Relaxed structures: SiCO4

In SiCO4, every Si atom was replaced by Ge or Sn. Each began in the structure of SiCO4, and the atoms and the lattice relaxed within its symmetry.

SiCO4 (Cc), relaxed in PBEsol (VASP):
{"group": "Cc", "cell": {"a": 7.915, "b": 4.329, "c": 7.981, "beta": 113.44}, "sites": [["C", "4a", 0.3119, 0.3776, 0.6861], ["O", "4a", 0.1807, 0.3992, 0.1704], ["O", "4a", 0.2618, 0.2293, 0.5225], ["O", "4a", 0.3263, 0.1644, 0.8217], ["O", "4a", 0.4808, 0.4763, 0.2354], ["Si", "4a", 0.1885, 0.1234, 0.3138]]}

GeCO4 (Cc), held on the lattice of SiCO4, relaxed in PBEsol (VASP) (doubtful):
{"group": "Cc", "cell": {"a": 7.915, "b": 4.329, "c": 7.981, "beta": 113.44}, "sites": [["C", "4a", 0.3121, 0.3882, 0.6852], ["Ge", "4a", 0.1907, 0.1095, 0.3097], ["O", "4a", 0.1671, 0.4062, 0.1503], ["O", "4a", 0.269, 0.1839, 0.5431], ["O", "4a", 0.3414, 0.2076, 0.8398], ["O", "4a", 0.4696, 0.4379, 0.2219]]}
